Relaxed structures: InGaO3

Biaxial strain was applied to InGaO3 in the (0001) plane. Positive strain is tensile. The atoms and the rest of the lattice relaxed, so that the only stress is the imposed one.

InGaO3 (R32), -0.75% biaxial strain in the (0001) plane, relaxed in PBE (VASP):
{"group": "R32", "cell": {"a": 5.305, "c": 14.217}, "sites": [["Ga", "6c", 0, 0, 0.3951], ["In", "6c", 0, 0, 0.1071], ["O", "9d", 0, 0.3234, 0], ["O", "9e", 0, 0.7213, 0.5]]}

InGaO3 (R32), -1.5% biaxial strain in the (0001) plane, relaxed in PBE (VASP):
{"group": "R32", "cell": {"a": 5.265, "c": 14.314}, "sites": [["Ga", "6c", 0, 0, 0.3956], ["In", "6c", 0, 0, 0.1063], ["O", "9d", 0, 0.3238, 0], ["O", "9e", 0, 0.721, 0.5]]}

InGaO3 (R32), -2.25% biaxial strain in the (0001) plane, relaxed in PBE (VASP):
{"group": "R32", "cell": {"a": 5.224, "c": 14.413}, "sites": [["Ga", "6c", 0, 0, 0.396], ["In", "6c", 0, 0, 0.1056], ["O", "9d", 0, 0.3242, 0], ["O", "9e", 0, 0.7206, 0.5]]}

InGaO3 (R32), -2.25% biaxial strain in the (0001) plane, other dimensions held, relaxed in PBE (VASP):
{"group": "R32", "cell": {"a": 5.224, "c": 14.124}, "sites": [["Ga", "6c", 0, 0, 0.3952], ["In", "6c", 0, 0, 0.1067], ["O", "9d", 0, 0.324, 0], ["O", "9e", 0, 0.7214, 0.5]]}
